Pr2CoTiO6 (Fm-3m)

This crystal was modelled from La2CoTiO6 (Fm-3m) by replacing La by Pr.

Method
We optimised the atoms and lattice with plane-wave PBEsol in our DFT code, keeping the symmetry. We then ran rev-vdW-DF2+U (VASP; U = 6 eV on Pr f, U = 6 eV on Gd f) and r2SCAN (our DFT code) on the result. For comparison we relaxed it with the machine-learned potential PET-OMat-S.

Computing times, on virtual CPUs of a shared Intel Xeon (Granite Rapids) server
Method | k-points | One run
PBEsol (our DFT code) | 7×7×7 | 94 s on 1 CPU
rev-vdW-DF2+U (VASP) | 7×7×7 | not given
r2SCAN (our DFT code) | 7×7×7 | 3.4 min on 1 CPU
HSE06 (our DFT code) | 4×4×4 | 2.3 min on 4 CPUs
PET-OMat-S | n/a | under 1 s on 1 CPU
One run is the wall time to compute the 10-atom cell from scratch, at fixed geometry with those k-points, plus any analysis of its bands, orbitals and charges, which differs between methods.

A machine-learned potential finds that this structure, once disturbed, distorts and gains at least 136 meV per atom. The density of states is a broadened average over interpolated bands, and can be 20% or more from the value at the Fermi level itself. PBEsol often misses the gap of magnetic compounds like this one. PBEsol: Without U the 4f levels lie too near the Fermi level. rev-vdW-DF2+U: The 4f electrons are frozen in the core as in Lu3+, so there are no 4f levels or moments; an open 4f shell can settle in one of several states. r2SCAN: Without U the 4f levels lie too near the Fermi level. The spins were started parallel, and another order may lie lower. A review of the runs doubts the spin moment per atom from HSE06 (our DFT code), as the run may have ended in a false, metastable or unconverged electronic or spin state.

Structure
The crystal is cubic, Fm-3m (No. 225), with a = 7.597 Å. Its sites are O 24e (0, 0, 0.253); Ti 4a (0, 0, 0); Co 4b (0, 0, 1/2); Pr 8c (1/4, 1/4, 1/4).

Properties
Property | Method and value
Formation energy (eV/atom) | PBEsol gives −2.771
Spin moment per atom (μB) | PBEsol gives 0.50, rev-vdW-DF2+U gives 0.49, r2SCAN gives 0.50
Volume per atom (Å³) | PBEsol gives 10.96, PET-OMat-S gives 11.98
Bulk modulus (GPa) | PET-OMat-S gives 161
Density of states at E_F (states/eV per atom) | PBEsol gives 2.01, rev-vdW-DF2+U gives 1.49, r2SCAN gives 1.80

It has no band gap in PBEsol, and the states at the Fermi level are mainly Pr f.

Stability
At 0 K, PET-OMat-S finds it unstable, with imaginary vibration at the zone centre (down to 250i cm⁻¹).